Relaxed structures: Cd2SeTe

Biaxial strain was applied to Cd2SeTe in the (0001) plane. Positive strain is tensile. Indices refer to the conventional cell of the ordered crystal (R3m). On the cubic axes of the simpler crystal in which Se and Te aren't told apart, (0001) is of the type {111}. The atoms and the rest of the lattice relaxed, so that the only stress is the imposed one.

Cd2SeTe (R3m), -3% biaxial strain in the (0001) plane, relaxed in PBE (VASP):
{"group": "R3m", "cell": {"a": 4.4, "c": 45.486}, "sites": [["Cd", "3a", 0, 0, 0.254], ["Cd", "3a", 0, 0, 0.4988], ["Cd", "3a", 0, 0, 0.7442], ["Cd", "3a", 0, 0, 0.9993], ["Se", "3a", 0, 0, 0.6855], ["Se", "3a", 0, 0, 0.9403], ["Te", "3a", 0, 0, 0.1912], ["Te", "3a", 0, 0, 0.4366]]}

Cd2SeTe (R3m), -1.5% biaxial strain in the (0001) plane, relaxed in PBE (VASP):
{"group": "R3m", "cell": {"a": 4.468, "c": 44.925}, "sites": [["Cd", "3a", 0, 0, 0.0003], ["Cd", "3a", 0, 0, 0.2553], ["Cd", "3a", 0, 0, 0.5007], ["Cd", "3a", 0, 0, 0.7456], ["Se", "3a", 0, 0, 0.0601], ["Se", "3a", 0, 0, 0.3149], ["Te", "3a", 0, 0, 0.5639], ["Te", "3a", 0, 0, 0.8092]]}

Cd2SeTe (R3m), +1.5% biaxial strain in the (0001) plane, relaxed in PBE (VASP):
{"group": "R3m", "cell": {"a": 4.604, "c": 43.863}, "sites": [["Cd", "3a", 0, 0, 0.0005], ["Cd", "3a", 0, 0, 0.2552], ["Cd", "3a", 0, 0, 0.5003], ["Cd", "3a", 0, 0, 0.7455], ["Se", "3a", 0, 0, 0.6843], ["Se", "3a", 0, 0, 0.9391], ["Te", "3a", 0, 0, 0.1899], ["Te", "3a", 0, 0, 0.4352]]}

Cd2SeTe (R3m), +3% biaxial strain in the (0001) plane, relaxed in PBE (VASP):
{"group": "R3m", "cell": {"a": 4.672, "c": 43.366}, "sites": [["Cd", "3a", 0, 0, 0.0008], ["Cd", "3a", 0, 0, 0.2556], ["Cd", "3a", 0, 0, 0.5007], ["Cd", "3a", 0, 0, 0.7459], ["Se", "3a", 0, 0, 0.684], ["Se", "3a", 0, 0, 0.9388], ["Te", "3a", 0, 0, 0.1895], ["Te", "3a", 0, 0, 0.4348]]}

Cd2SeTe (R3m), +3% biaxial strain in the (0001) plane, other dimensions held, relaxed in PBE (VASP):
{"group": "R3m", "cell": {"a": 4.672, "c": 44.386}, "sites": [["Cd", "3a", 0, 0, 0.0004], ["Cd", "3a", 0, 0, 0.255], ["Cd", "3a", 0, 0, 0.5003], ["Cd", "3a", 0, 0, 0.7457], ["Se", "3a", 0, 0, 0.6846], ["Se", "3a", 0, 0, 0.9392], ["Te", "3a", 0, 0, 0.1897], ["Te", "3a", 0, 0, 0.4352]]}
